Relaxed structures: Ga2AlPSb2

Biaxial strain was applied to Ga2AlPSb2 in the (10-10) plane. Positive strain is tensile. Indices refer to the conventional cell of the ordered crystal (P3m1). The atoms and the rest of the lattice relaxed, so that the only stress is the imposed one.

Ga2AlPSb2 (P3m1), relaxed in HSE06:
{"group": "P3m1", "cell": {"a": 4.192, "c": 10.308}, "sites": [["Al", "1a", 0, 0, 0.001], ["Ga", "1b", "1/3", "2/3", 0.3526], ["Ga", "1c", "2/3", "1/3", 0.6488], ["P", "1b", "1/3", "2/3", 0.5821], ["Sb", "1a", 0, 0, 0.2589], ["Sb", "1c", "2/3", "1/3", 0.9066]]}

Ga2AlPSb2 (P3m1), relaxed in HISS:
{"group": "P3m1", "cell": {"a": 4.166, "c": 10.252}, "sites": [["Al", "1a", 0, 0, 0.001], ["Ga", "1b", "1/3", "2/3", 0.3527], ["Ga", "1c", "2/3", "1/3", 0.6488], ["P", "1b", "1/3", "2/3", 0.582], ["Sb", "1a", 0, 0, 0.2594], ["Sb", "1c", "2/3", "1/3", 0.906]]}

Ga2AlPSb2 (P3m1), -2% biaxial strain in the (10-10) plane, relaxed in r2SCAN:
{"group": "Cm", "cell": {"a": 7.356, "b": 4.108, "c": 10.098, "beta": 90.53}, "sites": [["Al", "2a", 0.4977, 0.5, 0.0001], ["Ga", "2a", 0.1672, 0.5, 0.6475], ["Ga", "2a", 0.3317, 0, 0.3524], ["P", "2a", 0.3345, 0, 0.5834], ["Sb", "2a", 0.0014, 0, 0.2599], ["Sb", "2a", 0.1675, 0.5, 0.9068]]}

Ga2AlPSb2 (P3m1), -2% biaxial strain in the (10-10) plane, relaxed in PBEsol:
{"group": "Cm", "cell": {"a": 7.337, "b": 4.092, "c": 10.073, "beta": 90.55}, "sites": [["Al", "2a", 0.4972, 0.5, 0.0003], ["Ga", "2a", 0.167, 0.5, 0.6466], ["Ga", "2a", 0.3318, 0, 0.3529], ["P", "2a", 0.3348, 0, 0.5841], ["Sb", "2a", 0.0018, 0, 0.2601], ["Sb", "2a", 0.1673, 0.5, 0.906]]}

Ga2AlPSb2 (P3m1), -2% biaxial strain in the (10-10) plane, relaxed in HSE06:
{"group": "Cm", "cell": {"a": 7.355, "b": 4.108, "c": 10.102, "beta": 90.52}, "sites": [["Al", "2a", 0.4977, 0.5, 0.0001], ["Ga", "2a", 0.1673, 0.5, 0.6478], ["Ga", "2a", 0.3316, 0, 0.3519], ["P", "2a", 0.3346, 0, 0.5835], ["Sb", "2a", 0.0012, 0, 0.2595], ["Sb", "2a", 0.1675, 0.5, 0.9071]]}

Ga2AlPSb2 (P3m1), -2% biaxial strain in the (10-10) plane, relaxed in HISS:
{"group": "Cm", "cell": {"a": 7.306, "b": 4.083, "c": 10.047, "beta": 90.51}, "sites": [["Al", "2a", 0.4978, 0.5, 0.0002], ["Ga", "2a", 0.1674, 0.5, 0.6479], ["Ga", "2a", 0.3317, 0, 0.352], ["P", "2a", 0.3346, 0, 0.5833], ["Sb", "2a", 0.0012, 0, 0.2599], ["Sb", "2a", 0.1675, 0.5, 0.9067]]}

Ga2AlPSb2 (P3m1), -1% biaxial strain in the (10-10) plane, relaxed in r2SCAN:
{"group": "Cm", "cell": {"a": 7.307, "b": 4.15, "c": 10.201, "beta": 90.26}, "sites": [["Al", "2a", 0.4989, 0.5, 0.0006], ["Ga", "2a", 0.167, 0.5, 0.648], ["Ga", "2a", 0.3324, 0, 0.3527], ["P", "2a", 0.3339, 0, 0.5826], ["Sb", "2a", 0.0006, 0, 0.2596], ["Sb", "2a", 0.1672, 0.5, 0.9065]]}

Ga2AlPSb2 (P3m1), -1% biaxial strain in the (10-10) plane, relaxed in PBEsol:
{"group": "Cm", "cell": {"a": 7.284, "b": 4.134, "c": 10.176, "beta": 90.27}, "sites": [["Al", "2a", 0.4987, 0.5, 0.0008], ["Ga", "2a", 0.1668, 0.5, 0.6472], ["Ga", "2a", 0.3325, 0, 0.3533], ["P", "2a", 0.334, 0, 0.5833], ["Sb", "2a", 0.0009, 0, 0.2598], ["Sb", "2a", 0.1671, 0.5, 0.9056]]}

Ga2AlPSb2 (P3m1), -1% biaxial strain in the (10-10) plane, relaxed in HSE06:
{"group": "Cm", "cell": {"a": 7.306, "b": 4.15, "c": 10.205, "beta": 90.25}, "sites": [["Al", "2a", 0.4989, 0.5, 0.0006], ["Ga", "2a", 0.167, 0.5, 0.6483], ["Ga", "2a", 0.3324, 0, 0.3523], ["P", "2a", 0.3339, 0, 0.5828], ["Sb", "2a", 0.0006, 0, 0.2592], ["Sb", "2a", 0.1671, 0.5, 0.9068]]}

Ga2AlPSb2 (P3m1), -1% biaxial strain in the (10-10) plane, relaxed in HISS:
{"group": "Cm", "cell": {"a": 7.259, "b": 4.124, "c": 10.15, "beta": 90.25}, "sites": [["Al", "2a", 0.4989, 0.5, 0.0007], ["Ga", "2a", 0.167, 0.5, 0.6484], ["Ga", "2a", 0.3325, 0, 0.3524], ["P", "2a", 0.3339, 0, 0.5826], ["Sb", "2a", 0.0005, 0, 0.2596], ["Sb", "2a", 0.1671, 0.5, 0.9063]]}

Ga2AlPSb2 (P3m1), +1% biaxial strain in the (10-10) plane, relaxed in r2SCAN:
{"group": "Cm", "cell": {"a": 7.217, "b": 4.234, "c": 10.407, "beta": 90.25}, "sites": [["Al", "2a", 0.4991, 0.5, 0.0013], ["Ga", "2a", 0.1657, 0.5, 0.3533], ["Ga", "2a", 0.3336, 0, 0.6488], ["P", "2a", 0.1671, 0.5, 0.5814], ["Sb", "2a", 0.0005, 0, 0.2592], ["Sb", "2a", 0.3339, 0, 0.906]]}

Ga2AlPSb2 (P3m1), +1% biaxial strain in the (10-10) plane, relaxed in PBEsol:
{"group": "Cm", "cell": {"a": 7.184, "b": 4.217, "c": 10.382, "beta": 90.27}, "sites": [["Al", "2a", 0.0011, 0, 0.9984], ["Ga", "2a", 0.1665, 0.5, 0.3519], ["Ga", "2a", 0.3343, 0, 0.646], ["P", "2a", 0.3327, 0, 0.418], ["Sb", "2a", 0.1661, 0.5, 0.0949], ["Sb", "2a", 0.4993, 0.5, 0.7408]]}

Ga2AlPSb2 (P3m1), +1% biaxial strain in the (10-10) plane, relaxed in HSE06:
{"group": "Cm", "cell": {"a": 7.218, "b": 4.234, "c": 10.411, "beta": 90.24}, "sites": [["Al", "2a", 0.4991, 0.5, 0.0013], ["Ga", "2a", 0.1657, 0.5, 0.3529], ["Ga", "2a", 0.3336, 0, 0.6491], ["P", "2a", 0.1672, 0.5, 0.5815], ["Sb", "2a", 0.0005, 0, 0.2587], ["Sb", "2a", 0.3339, 0, 0.9064]]}

Ga2AlPSb2 (P3m1), +1% biaxial strain in the (10-10) plane, relaxed in HISS:
{"group": "Cm", "cell": {"a": 7.174, "b": 4.208, "c": 10.355, "beta": 90.24}, "sites": [["Al", "2a", 0.4991, 0.5, 0.0014], ["Ga", "2a", 0.1658, 0.5, 0.353], ["Ga", "2a", 0.3336, 0, 0.6492], ["P", "2a", 0.1672, 0.5, 0.5814], ["Sb", "2a", 0.0005, 0, 0.2592], ["Sb", "2a", 0.3339, 0, 0.9058]]}

Ga2AlPSb2 (P3m1), +2% biaxial strain in the (10-10) plane, relaxed in r2SCAN:
{"group": "Cm", "cell": {"a": 7.176, "b": 4.276, "c": 10.51, "beta": 90.48}, "sites": [["Al", "2a", 0.4983, 0.5, 0.0015], ["Ga", "2a", 0.1648, 0.5, 0.3537], ["Ga", "2a", 0.3338, 0, 0.6491], ["P", "2a", 0.1675, 0.5, 0.5808], ["Sb", "2a", 0.001, 0, 0.259], ["Sb", "2a", 0.3346, 0, 0.9059]]}

Ga2AlPSb2 (P3m1), +2% biaxial strain in the (10-10) plane, relaxed in PBEsol:
{"group": "Cm", "cell": {"a": 7.14, "b": 4.259, "c": 10.485, "beta": 90.53}, "sites": [["Al", "2a", 0.4981, 0.5, 0.0018], ["Ga", "2a", 0.1647, 0.5, 0.3543], ["Ga", "2a", 0.3336, 0, 0.6484], ["P", "2a", 0.1678, 0.5, 0.5814], ["Sb", "2a", 0.0012, 0, 0.259], ["Sb", "2a", 0.3346, 0, 0.905]]}

Ga2AlPSb2 (P3m1), +2% biaxial strain in the (10-10) plane, relaxed in HSE06:
{"group": "Cm", "cell": {"a": 7.178, "b": 4.276, "c": 10.514, "beta": 90.47}, "sites": [["Al", "2a", 0.4982, 0.5, 0.0016], ["Ga", "2a", 0.1648, 0.5, 0.3533], ["Ga", "2a", 0.3339, 0, 0.6494], ["P", "2a", 0.1676, 0.5, 0.581], ["Sb", "2a", 0.001, 0, 0.2585], ["Sb", "2a", 0.3345, 0, 0.9062]]}

Ga2AlPSb2 (P3m1), +2% biaxial strain in the (10-10) plane, relaxed in HISS:
{"group": "Cm", "cell": {"a": 7.135, "b": 4.249, "c": 10.457, "beta": 90.45}, "sites": [["Al", "2a", 0.0017, 0, 0.9984], ["Ga", "2a", 0.1661, 0.5, 0.3505], ["Ga", "2a", 0.3351, 0, 0.6467], ["P", "2a", 0.3324, 0, 0.4192], ["Sb", "2a", 0.1656, 0.5, 0.0943], ["Sb", "2a", 0.4991, 0.5, 0.7409]]}

Ga2AlPSb2 (P3m1), +2% biaxial strain in the (10-10) plane, other dimensions held, relaxed in r2SCAN:
{"group": "Cm", "cell": {"a": 7.261, "b": 4.276, "c": 10.51, "beta": 90.0}, "sites": [["Al", "2a", 0.4987, 0.5, 0.0012], ["Ga", "2a", 0.1656, 0.5, 0.3532], ["Ga", "2a", 0.3335, 0, 0.6491], ["P", "2a", 0.167, 0.5, 0.5808], ["Sb", "2a", 0.0011, 0, 0.2593], ["Sb", "2a", 0.3342, 0, 0.9064]]}

Ga2AlPSb2 (P3m1), +2% biaxial strain in the (10-10) plane, other dimensions held, relaxed in PBEsol:
{"group": "Cm", "cell": {"a": 7.233, "b": 4.259, "c": 10.484, "beta": 90.0}, "sites": [["Al", "2a", 0.4984, 0.5, 0.0015], ["Ga", "2a", 0.1657, 0.5, 0.3539], ["Ga", "2a", 0.3333, 0, 0.6484], ["P", "2a", 0.1671, 0.5, 0.5813], ["Sb", "2a", 0.0014, 0, 0.2593], ["Sb", "2a", 0.3341, 0, 0.9056]]}

Ga2AlPSb2 (P3m1), +2% biaxial strain in the (10-10) plane, other dimensions held, relaxed in HSE06:
{"group": "Cm", "cell": {"a": 7.261, "b": 4.276, "c": 10.514, "beta": 90.0}, "sites": [["Al", "2a", 0.4986, 0.5, 0.0013], ["Ga", "2a", 0.1656, 0.5, 0.3529], ["Ga", "2a", 0.3335, 0, 0.6494], ["P", "2a", 0.1671, 0.5, 0.5809], ["Sb", "2a", 0.0011, 0, 0.2588], ["Sb", "2a", 0.3341, 0, 0.9067]]}

Ga2AlPSb2 (P3m1), +2% biaxial strain in the (10-10) plane, other dimensions held, relaxed in HISS:
{"group": "Cm", "cell": {"a": 7.216, "b": 4.249, "c": 10.457, "beta": 90.0}, "sites": [["Al", "2a", 0.0014, 0, 0.9987], ["Ga", "2a", 0.1664, 0.5, 0.3505], ["Ga", "2a", 0.3343, 0, 0.6471], ["P", "2a", 0.333, 0, 0.4192], ["Sb", "2a", 0.1659, 0.5, 0.0938], ["Sb", "2a", 0.499, 0.5, 0.7407]]}
